Relaxed structures: Ga4AlAsSb4

In Ga4AlAsSb4, every Sb atom was replaced by P or Bi. Each began in the structure of Ga4AlAsSb4, and the atoms and the lattice relaxed within its symmetry.

Ga4AlAsSb4 (R3m), relaxed in PBEsol:
{"group": "R3m", "cell": {"a": 4.269, "c": 52.285}, "sites": [["Al", "3a", 0, 0, 0.4014], ["As", "3a", 0, 0, 0.1502], ["Ga", "3a", 0, 0, 0.1972], ["Ga", "3a", 0, 0, 0.5984], ["Ga", "3a", 0, 0, 0.8033], ["Ga", "3a", 0, 0, 0.9996], ["Sb", "3a", 0, 0, 0.3504], ["Sb", "3a", 0, 0, 0.5479], ["Sb", "3a", 0, 0, 0.7525], ["Sb", "3a", 0, 0, 0.9491]]}

Ga4AlAsP4 (R3m), relaxed in r2SCAN:
{"group": "R3m", "cell": {"a": 3.889, "c": 47.624}, "sites": [["Al", "3a", 0, 0, 0.6007], ["As", "3a", 0, 0, 0.8498], ["Ga", "3a", 0, 0, 0.0002], ["Ga", "3a", 0, 0, 0.2015], ["Ga", "3a", 0, 0, 0.3993], ["Ga", "3a", 0, 0, 0.7984], ["P", "3a", 0, 0, 0.0497], ["P", "3a", 0, 0, 0.2511], ["P", "3a", 0, 0, 0.4489], ["P", "3a", 0, 0, 0.6504]]}

Ga4AlAsBi4 (R3m), relaxed in PBEsol:
{"group": "R3m", "cell": {"a": 4.387, "c": 53.883}, "sites": [["Al", "3a", 0, 0, 0.4021], ["As", "3a", 0, 0, 0.15], ["Bi", "3a", 0, 0, 0.351], ["Bi", "3a", 0, 0, 0.5471], ["Bi", "3a", 0, 0, 0.7533], ["Bi", "3a", 0, 0, 0.949], ["Ga", "3a", 0, 0, 0.1956], ["Ga", "3a", 0, 0, 0.5976], ["Ga", "3a", 0, 0, 0.8044], ["Ga", "3a", 0, 0, 0.9997]]}

Ga4AlAsBi4 (R3m), held on the lattice of Ga4AlAsSb4, relaxed in r2SCAN:
{"group": "R3m", "cell": {"a": 4.283, "c": 52.441}, "sites": [["Al", "3a", 0, 0, 0.4021], ["As", "3a", 0, 0, 0.1499], ["Bi", "3a", 0, 0, 0.351], ["Bi", "3a", 0, 0, 0.5471], ["Bi", "3a", 0, 0, 0.7533], ["Bi", "3a", 0, 0, 0.949], ["Ga", "3a", 0, 0, 0.1958], ["Ga", "3a", 0, 0, 0.5978], ["Ga", "3a", 0, 0, 0.8044], ["Ga", "3a", 0, 0, 0.9997]]}

Ga4AlAsBi4 (R3m), held on the lattice of Ga4AlAsSb4, relaxed in PBEsol:
{"group": "R3m", "cell": {"a": 4.269, "c": 52.285}, "sites": [["Al", "3a", 0, 0, 0.4022], ["As", "3a", 0, 0, 0.1496], ["Bi", "3a", 0, 0, 0.3511], ["Bi", "3a", 0, 0, 0.547], ["Bi", "3a", 0, 0, 0.7536], ["Bi", "3a", 0, 0, 0.949], ["Ga", "3a", 0, 0, 0.1956], ["Ga", "3a", 0, 0, 0.5976], ["Ga", "3a", 0, 0, 0.8047], ["Ga", "3a", 0, 0, 0.9997]]}
